Relaxed structures: InAlMgO4

Shear strain was applied to InAlMgO4 between [11-20] and [0001]. The strain is the decrease of the right angle between them, in hundredths of a radian. Indices refer to the conventional cell of the ordered crystal (R3m). Only the atoms relaxed in the strained cells.

InAlMgO4 (R3m), +1.5% shear strain between [11-20] and [0001], relaxed in PBE:
7
Lattice="-1.658 -0.0124 2.8717 -3.316 -0.0249 0 1.5945 -8.4563 -0.9572" pbc="T T T"
O -0.077 -7.473 0
Mg -0.02 -5.463 0
O -0.022 -3.123 0
In -0.014 -0.091 0
O -3.337 -4.985 1.914
Al -3.338 -3.109 1.914
O -3.331 -1.236 1.914

InAlMgO4 (R3m), +3% shear strain between [11-20] and [0001], relaxed in PBE:
7
Lattice="-1.658 -0.0249 2.8717 -3.316 -0.0497 0 1.531 -8.4438 -0.9572" pbc="T T T"
O -0.154 -7.472 0.001
Mg -0.04 -5.464 0
O -0.043 -3.123 0
In -0.027 -0.092 0
O -3.358 -5.01 1.914
Al -3.36 -3.134 1.914
O -3.347 -1.261 1.914

InAlMgO4 (R3m), +4.5% shear strain between [11-20] and [0001], relaxed in PBE:
7
Lattice="-1.658 -0.0373 2.8717 -3.316 -0.0746 0 1.4674 -8.4314 -0.9572" pbc="T T T"
O -0.232 -7.471 0.003
Mg -0.06 -5.464 -0.001
O -0.064 -3.123 0
In -0.041 -0.092 0.001
O -3.378 -5.034 1.913
Al -3.381 -3.159 1.913
O -3.362 -1.286 1.914
